Tetragonal PbZn4SeTe4 from first principles

PbZn4SeTe4 was derived from PbSn4SeTe4 (I4/mmm; itself made from PbSn4Te5 by substitution) by replacing Sn by Zn.

Method
The geometry is from r2SCAN (our DFT code, 500 eV cutoff) under symmetry constraints. Values from PBEsol (our DFT code), the machine-learned potential PET-MAD-S 1.6 and the hybrid HISS (our DFT code) follow a separate relaxation.

Computing times, on virtual CPUs of a shared AMD EPYC server
Method | k-points | One run
r2SCAN (our DFT code) | 7×7×7 | 85 s on 1 CPU
PBEsol (our DFT code) | 7×7×7 | 55 s on 1 CPU
SCAN (VASP) | 7×7×7 | not given
HLE17 (VASP) | 7×7×7 | not given
HISS (our DFT code) | 7×7×7 | 48 s on 16 CPUs
HSE06 (our DFT code) | 7×7×7 | 44 s on 16 CPUs
PET-MAD-S 1.6 | n/a | under 1 s on 1 CPU
One run is the wall time to compute the 10-atom cell from scratch, at fixed geometry with those k-points, plus any analysis of its bands, orbitals and charges, which differs between methods.

A machine-learned potential finds that this structure, once disturbed, distorts and gains at least 106 meV per atom. HISS tends to make a metal's bands too wide and its moments too large, so a GGA is often nearer to measurement. HISS is a doubly range-separated hybrid on PBE, with exact exchange only at middle range. The density of states is a broadened average over interpolated bands, and can be 20% or more from the value at the Fermi level itself.

Structure
The crystal is tetragonal (I4/mmm). Its primitive cell in fractional coordinates:
a, b, c = 4.136, 4.136, 14.782 Å; α, β, γ = 98.04°, 81.96°, 90°
Se 0.5 0.5 0
Zn 0.4002 0.5998 0.1996
Zn 0.7965 0.2035 0.407
Zn 0.2035 0.7965 0.593
Zn 0.5998 0.4002 0.8004
Te 0.1065 0.8935 0.787
Te 0.8935 0.1065 0.213
Te 0.2989 0.7011 0.4022
Te 0.7011 0.2989 0.5978
Pb 0 0 0

Properties
Property | r2SCAN | PBEsol | PET-MAD-S 1.6 | HISS
Formation energy (eV/atom) | −0.281 | −0.198 | −0.309 | n/a
Volume per atom (Å³) | 24.78 | 23.88 | 24.85 | 24.65
Bulk modulus (GPa) | n/a | 59 | n/a | n/a
Density of states at E_F (states/eV per atom) | 0.36 | 0.40 | n/a | 0.27
Highest phonon at Γ (cm⁻¹) | 150 | n/a | 149 | n/a

It has no band gap in r2SCAN, and the states at the Fermi level are mainly Te p. It has none in HISS or HSE06 either.

Stability
At 0 K, r2SCAN finds it unstable, with imaginary vibration at the zone centre (down to 59i cm⁻¹), though PBEsol finds no imaginary vibration at the zone centre.